RuPd2NiGe2 (P42/nmc)

The starting structure is that of PdNiGe (P4/nmm), with 1/2 of the Ni replaced by Ru in one ordered arrangement.

We optimised the atoms and lattice with plane-wave r2SCAN in our DFT code, keeping the symmetry. We then ran the hybrid HSE06 (our DFT code) on the result. For comparison we relaxed it with PBEsol (our DFT code).

Computing times, on virtual CPUs of a shared AMD EPYC server
Method | k-points | One run
r2SCAN (our DFT code) | 8×8×3 | 72 s on 1 CPU
r2SCAN (VASP) | 8×8×3 | not given
PBEsol (our DFT code) | 8×8×3 | 42 s on 1 CPU
v2-sregTM (VASP) | 8×8×3 | not given
r2SCAN (our DFT code, second run) | 8×8×3 | 44 s on 1 CPU
HSE06 (our DFT code) | 8×8×3 | 1.7 min on 8 CPUs
One run is the wall time to compute the 12-atom cell from scratch, at fixed geometry with those k-points, plus any analysis of its bands, orbitals and charges, which differs between methods.

The properties listed below are for a state with no moment on Ni. HSE06 tends to make a metal's bands too wide and its moments too large, so a GGA is often nearer to measurement. The density of states is a broadened average over interpolated bands, and can be 20% or more from the value at the Fermi level itself.

The crystal is tetragonal (P42/nmc). Its primitive cell in JSON:
{"lattice_angstrom": [[3.6951, 0.0, 0.0], [0.0, 3.6951, 0.0], [0.0, 0.0, 12.6779]], "species": ["Ni", "Ni", "Ge", "Ge", "Ge", "Ge", "Ru", "Ru", "Pd", "Pd", "Pd", "Pd"], "fractional": [[0.0, 0.0, 0.0], [0.5, 0.5, 0.5], [0.5, 0.0, 0.1225], [0.0, 0.5, 0.3775], [0.5, 0.0, 0.6225], [0.0, 0.5, 0.8775], [0.5, 0.5, 0.0], [0.0, 0.0, 0.5], [0.5, 0.0, 0.3146], [0.0, 0.5, 0.1854], [0.5, 0.0, 0.8146], [0.0, 0.5, 0.6854]]}

Property | Method and value
Formation energy (eV/atom) | r2SCAN gives −0.297, PBEsol gives −0.334
Volume per atom (Å³) | r2SCAN gives 14.43, PBEsol gives 14.14
Bulk modulus (GPa) | PBEsol gives 186
Density of states within 0.4 eV of E_F (states/eV per atom) | r2SCAN gives 0.73, HSE06 gives 0.44, PBEsol gives 0.78

It has no band gap in r2SCAN, and the states at the Fermi level are mainly Ru d and Ni d. It has none in HSE06 either.

At 0 K, PBEsol finds no imaginary vibration at the zone centre.